Relaxed structures: In2GaAlO6

In In2GaAlO6, one Al atom in 4 was replaced by Si or Ge. All runs used one cell of 40 atoms, in which the atoms and the lattice relaxed.

Ge substituting for Al in In2GaAlO6 (P-6m2), 1 in 4, relaxed in PBEsol (VASP):
{"group": "P-6m2", "cell": {"a": 6.628, "c": 12.026}, "sites": [["Al", "3j", 0.0047, 0.5024, 0], ["Ga", "1f", "2/3", "1/3", 0.5], ["Ga", "3k", 0.1668, 0.3336, 0.5], ["Ge", "1a", 0, 0, 0], ["In", "2h", "1/3", "2/3", 0.2454], ["In", "6n", 0.3358, 0.1679, 0.2487], ["O", "1c", "1/3", "2/3", 0], ["O", "1d", "1/3", "2/3", 0.5], ["O", "2g", 0, 0, 0.1555], ["O", "2i", "2/3", "1/3", 0.3353], ["O", "3j", 0.3294, 0.1647, 0], ["O", "3k", 0.3331, 0.1665, 0.5], ["O", "6n", 0.1666, 0.3332, 0.3336], ["O", "6n", 0.5011, 0.0023, 0.1546]]}
